Relaxed structures: Zr3TiSb2As2

The Ti and Zr atoms of Zr3TiSb2As2 were arranged in different patterns on the sites that they share. All patterns used one cell of 16 atoms with 8 of these sites, and the atoms and the lattice relaxed.

Zr3TiSb2As2 (P3m1), P3m1 order with 20% unlike pairs, relaxed in r2SCAN (VASP):
{"group": "P3m1", "cell": {"a": 3.89, "c": 13.181}, "sites": [["As", "1c", "2/3", "1/3", 0.403], ["As", "1c", "2/3", "1/3", 0.8878], ["Sb", "1a", 0, 0, 0.6603], ["Sb", "1b", "1/3", "2/3", 0.1462], ["Ti", "1b", "1/3", "2/3", 0.7931], ["Zr", "1a", 0, 0, 0.0005], ["Zr", "1a", 0, 0, 0.2921], ["Zr", "1b", "1/3", "2/3", 0.5137]]}

Zr3TiSb2As2 (P3m1), P3m1 order with 20% unlike pairs, relaxed in PBEsol (VASP):
{"group": "P3m1", "cell": {"a": 3.841, "c": 13.101}, "sites": [["As", "1c", "2/3", "1/3", 0.4031], ["As", "1c", "2/3", "1/3", 0.8872], ["Sb", "1a", 0, 0, 0.6609], ["Sb", "1b", "1/3", "2/3", 0.1461], ["Ti", "1b", "1/3", "2/3", 0.7933], ["Zr", "1a", 0, 0, 0.0001], ["Zr", "1a", 0, 0, 0.2922], ["Zr", "1b", "1/3", "2/3", 0.5139]]}
